Crystal record: Zr2AlSiGe (Imm2)

Zr2AlSiGe was modelled from Hf2AlSi2 (Immm) by replacing 50% of the Si by Ge in an ordered pattern, then replacing Hf by Zr.

We optimised the atoms and lattice with plane-wave r2SCAN, keeping the symmetry. For comparison we relaxed it with the hybrid HSE06, PBEsol and the machine-learned potential PET-OMat-S.

Computing times, on virtual CPUs of a shared AMD EPYC server
Method | k-points | One run
r2SCAN | 11×11×11 | 92 s on 1 CPU
PBEsol | 11×11×11 | 49 s on 1 CPU
r2SCAN+SOC | 11×11×11 | 2.1 min on 2 CPUs
HSE06 | 9×9×9 | 59 s on 6 CPUs
PET-OMat-S | n/a | under 1 s on 1 CPU
One run is the wall time to compute the 5-atom cell from scratch, at fixed geometry with those k-points, plus any analysis of its bands, orbitals and charges, which differs between methods.

HSE06 tends to make a metal's bands too wide and its moments too large, so a GGA is often nearer to measurement. The density of states is a broadened average over interpolated bands, and can be 20% or more from the value at the Fermi level itself.

Formation energy (eV/atom): r2SCAN gives −0.747, HSE06 gives −0.774, PBEsol gives −0.767, PET-OMat-S gives −0.695
Volume per atom (Å³): r2SCAN gives 17.66, HSE06 gives 17.55, PBEsol gives 17.34, PET-OMat-S gives 17.88
Bulk modulus (GPa): HSE06 gives 134, PBEsol gives 134, PET-OMat-S gives 119
Density of states at E_F (states/eV per atom): r2SCAN gives 0.40, HSE06 gives 0.34, PBEsol gives 0.42
Shear modulus (GPa): HSE06 gives 80, PBEsol gives 79, PET-OMat-S gives 62
Debye temperature from elasticity (K): HSE06 gives 469, PBEsol gives 466, PET-OMat-S gives 415
Highest phonon at Γ (cm⁻¹): r2SCAN gives 414, HSE06 gives 418, PBEsol gives 415, PET-OMat-S gives 382

It has no band gap in r2SCAN, and the states at the Fermi level are mainly Zr d. It has none in HSE06 either.

At 0 K, r2SCAN finds no imaginary vibration at the zone centre.

The crystal is orthorhombic (Imm2). Its primitive cell in POSCAR format:
Zr2AlSiGe
1.0
-1.9347 3.9694 2.8742
1.9347 -3.9694 2.8742
1.9347 3.9694 -2.8742
Al Ge Si Zr
1 1 1 2
Direct
0.99 0.49 0.5
0.2876 0.2876 0
0.7143 0.7143 0
0.2928 0.004 0.2888
0.7153 0.004 0.7112